Fe7Pt2Co5 (P4/mmm)

This crystal was derived from Fe7Pt2Ni5 (P4/mmm; itself made from NiFe by substitution) by replacing Ni by Co.

PBEsol: plane-wave DFT (GPAW), gave the structure
PET-OMat-S: machine-learned potential, relaxed for itself
r2SCAN: meta-GGA DFT (VASP), at the PBEsol geometry
TASK: meta-GGA DFT (VASP), at the PBEsol geometry

Computing times, on virtual CPUs of a shared Intel Xeon server
Method | k-points | One run
PBEsol (GPAW) | 12×12×1 | 5.4 min on 8 CPUs
r2SCAN (VASP) | 12×12×1 | not given
TASK (VASP) | 12×12×1 | not given
PET-OMat-S | n/a | under 1 s on 1 CPU
PBEsol+DMFT (w2dynamics) | 12×12×2 | not given
One run is the wall time to compute the 14-atom cell from scratch, at fixed geometry with those k-points, plus any analysis of its bands, orbitals and charges, which differs between methods. DMFT's k-points and times are for primitive cells, which can have fewer atoms, and one run covers its bands and all the iterations of its loop.

TASK is a meta-GGA for band gaps, whose exchange depends strongly on the kinetic energy density, with LDA correlation. The density of states is a broadened average over interpolated bands, and can be 20% or more from the value at the Fermi level itself. The spins were started parallel, and another order may lie lower.

The crystal is tetragonal (P4/mmm). Its primitive cell in POSCAR format:
Fe7Pt2Co5
1.0
2.7364 0 0
0 2.7364 0
0 0 22.0119
Fe Co Pt
7 5 2
Direct
0 0 0.8
0 0 0.9337
0 0 0.0663
0 0 0.2
0 0 0.3661
0 0 0.5
0 0 0.6339
0.5 0.5 0.8692
0.5 0.5 0
0.5 0.5 0.1308
0.5 0.5 0.4351
0.5 0.5 0.5649
0.5 0.5 0.2831
0.5 0.5 0.7169

At 0 K, PET-OMat-S finds no imaginary vibration in a supercell of 56 atoms.

Property | Method and value
Formation energy (eV/atom) | PBEsol gives −0.053, PET-OMat-S gives −0.083
Spin moment per atom (μB) | PBEsol gives 2.02, r2SCAN gives 2.18, TASK gives 2.22
Volume per atom (Å³) | PBEsol gives 11.77, PET-OMat-S gives 12.20
Bulk modulus (GPa) | PET-OMat-S gives 186
Density of states within 0.4 eV of E_F (states/eV per atom) | PBEsol gives 0.83, r2SCAN gives 0.52, TASK gives 0.44

It has no band gap in PBEsol, and the states at the Fermi level are mainly Fe d and Co d. The force field EAM has no result, as it relaxes the parent to another structure. Dynamical mean-field theory (PBEsol+DMFT in w2dynamics; U = 7.3 eV and J = 0.88 eV on Co d; U = 6.6 eV and J = 0.82 eV on Fe d) describes the paramagnet at 600 K. Such results depend on U and J. The paramagnet is a bad metal, in which d electrons of Fe scatter too strongly to form quasiparticles, so it has no mass enhancement. It has unscreened d moments of up to 2.4 μB.